Computed properties of BiSbAs2O10 (P-1)

The starting structure is that of SbPO5 (C2/c), with half of the Sb replaced by Bi and P replaced by As in one ordered arrangement.

Method
VASP relaxed the cell in PBE, with PBE PAW potentials (O, As, Sb, Bi_d), a 520 eV cutoff, Gaussian smearing of 0.02 eV. That geometry also served for the hybrid HSE06@PBE (GPAW). A copy was also relaxed with the machine-learned potential MACE-MPA-0.

Computing times, on virtual CPUs of a shared server
Method | k-points | One run
PBE (VASP) | 5×5×4 | not given
LAK (VASP) | 5×5×4 | not given
HSE06@PBE (GPAW) | 3×3×2 | 4 min on 4 CPUs
MACE-MPA-0 | n/a | under 1 s on 1 CPU
One run is the wall time to compute the 14-atom cell from scratch, at fixed geometry with those k-points, plus any analysis of its bands, orbitals and charges, which differs between methods.

Spin-orbit coupling is left out of the properties listed below, though the crystal holds Bi.

Structure
The crystal is triclinic (P-1). Its primitive cell in extended XYZ format, in Å:
14
Lattice="5.7657 0.0013 0.0001 -1.2434 -1.7498 -5.1044 -2.2136 7.0598 0.002" pbc="T T T"
O 0.7 -0.155 -1.914
O 1.684 1.718 -3.773
O 1.608 5.466 -3.188
O 0.625 3.594 -1.33
O -2.256 3.811 -4.671
O 4.565 1.501 -0.432
O -1.072 1.515 -3.366
O 0.361 -0.59 -4.658
O 3.38 3.797 -1.736
O 1.948 5.901 -0.444
As 0.407 0.628 -3.424
As 1.902 4.684 -1.678
Sb 0 0 0
Bi -1.107 3.53 0.001

Properties
Method | Band gap (eV) | Formation energy (eV/atom) | Volume per atom (Å³) | Bulk modulus (GPa)
PBE | 1.09 | −1.074 | 14.84 | n/a
HSE06@PBE | 2.43 | n/a | n/a | n/a
MACE-MPA-0 | n/a | −1.246 | 14.73 | 55

In PBE the gap is direct; the valence edge is mainly O p.

Stability
At 0 K, local-orbital WC in the program SIESTA finds no imaginary vibration at the zone centre.